Relaxed structures: NbCr2MoP4

In NbCr2MoP4 at 6 GPa, every Mo atom was replaced by Al, Ti or Zr. Each began in the structure of NbCr2MoP4, and the atoms and the lattice relaxed at 6 GPa within its symmetry.

NbCr2MoP4 (Pm), at 6 GPa, spin-polarized, relaxed in PBE (VASP):
{"group": "Pm", "cell": {"a": 5.46, "b": 3.132, "c": 6.641, "beta": 104.84}, "sites": [["Cr", "1b", 0.7614, 0.5, 0.6854], ["Cr", "1b", 0.9256, 0.5, 0.1662], ["Mo", "1a", 0.3002, 0, 0.7079], ["Nb", "1a", 0.4478, 0, 0.2009], ["P", "1a", 0.7097, 0, 0.9368], ["P", "1a", 0.8897, 0, 0.4296], ["P", "1b", 0.1723, 0.5, 0.9394], ["P", "1b", 0.2933, 0.5, 0.4338]]}

NbCr2AlP4 (Pm), at 6 GPa, spin-polarized, relaxed in PBE (VASP):
{"group": "Pm", "cell": {"a": 5.821, "b": 3.334, "c": 6.216, "beta": 108.73}, "sites": [["Al", "1a", 0.2829, 0, 0.7125], ["Cr", "1b", 0.7571, 0.5, 0.6618], ["Cr", "1b", 0.9319, 0.5, 0.1775], ["Nb", "1a", 0.4434, 0, 0.1937], ["P", "1a", 0.7084, 0, 0.9347], ["P", "1a", 0.8826, 0, 0.4338], ["P", "1b", 0.1652, 0.5, 0.9399], ["P", "1b", 0.3285, 0.5, 0.4462]]}

NbCr2TiP4 (Pm), at 6 GPa, spin-polarized, relaxed in PBE (VASP):
{"group": "Pm", "cell": {"a": 5.775, "b": 3.39, "c": 6.15, "beta": 108.14}, "sites": [["Cr", "1b", 0.769, 0.5, 0.68], ["Cr", "1b", 0.9452, 0.5, 0.1949], ["Nb", "1a", 0.4329, 0, 0.1968], ["P", "1a", 0.7083, 0, 0.9446], ["P", "1a", 0.8554, 0, 0.4313], ["P", "1b", 0.172, 0.5, 0.9326], ["P", "1b", 0.3527, 0.5, 0.4456], ["Ti", "1a", 0.2644, 0, 0.6743]]}

NbCr2ZrP4 (Pm), at 6 GPa, spin-polarized, relaxed in PBE (VASP):
{"group": "Pm", "cell": {"a": 5.819, "b": 3.447, "c": 6.356, "beta": 107.46}, "sites": [["Cr", "1b", 0.7723, 0.5, 0.6853], ["Cr", "1b", 0.9465, 0.5, 0.2037], ["Nb", "1a", 0.4295, 0, 0.1893], ["P", "1a", 0.7179, 0, 0.9529], ["P", "1a", 0.8406, 0, 0.4269], ["P", "1b", 0.1659, 0.5, 0.9421], ["P", "1b", 0.3621, 0.5, 0.4291], ["Zr", "1a", 0.2653, 0, 0.6707]]}
